Crystal record: Sc2NiIn2Sn4 (Cmmm)

The starting structure is a calculated one, made by putting other elements into a structure from the Materials Project or the Crystallography Open Database and relaxing it with the learned potential PET-OMat.

Method
r2SCAN: meta-GGA DFT (our DFT code), gave the structure
PBEsol: plane-wave DFT (our DFT code), relaxed for itself
PET-OMat-S: machine-learned potential, relaxed for itself

Computing times, on virtual CPUs of a shared AMD EPYC server
Method | k-points | One run
r2SCAN (our DFT code) | 7×7×7 | 91 s on 1 CPU
r2SCAN (VASP) | 7×7×7 | not given
PBEsol (our DFT code) | 7×7×7 | 60 s on 1 CPU
r2SCAN+rVV10 (our DFT code) | 7×7×7 | 60 s on 1 CPU
HSE06 (our DFT code) | 7×7×7 | 56 s on 12 CPUs
PET-OMat-S | n/a | under 1 s on 1 CPU
One run is the wall time to compute the 9-atom cell from scratch, at fixed geometry with those k-points, plus any analysis of its bands, orbitals and charges, which differs between methods.

The properties listed below are for a state with no moment on Ni. The density of states is a broadened average over interpolated bands, and can be 20% or more from the value at the Fermi level itself.

Structure
The crystal is orthorhombic (Cmmm). Its primitive cell in fractional coordinates:
a, b, c = 4.275, 4.251, 11.189 Å; α, β, γ = 79.05°, 90°, 90°
Sc 0 0.8172 0.3657
Sc 0 0.1828 0.6343
Ni 0.5 0.5 0
In 0.5 0.9272 0.1455
In 0.5 0.0728 0.8545
Sn 0 0.5719 0.8562
Sn 0 0.4281 0.1438
Sn 0.5 0.7025 0.595
Sn 0.5 0.2975 0.405

Stability
At 0 K, PBEsol finds no imaginary vibration at the zone centre.

Properties
Property | r2SCAN | PBEsol | PET-OMat-S
Formation energy (eV/atom) | −0.384 | −0.425 | −0.362
Volume per atom (Å³) | 22.18 | 21.58 | 22.59
Bulk modulus (GPa) | n/a | 76 | 66
Density of states at E_F (states/eV per atom) | 0.50 | 0.53 | n/a
Shear modulus (GPa) | n/a | 39 | 37
Debye temperature from elasticity (K) | n/a | 274 | 268
Highest phonon at Γ (cm⁻¹) | n/a | 223 | 205

It has no band gap in r2SCAN, and the states at the Fermi level are mainly Sc d and Sn p. It has none in HSE06 either.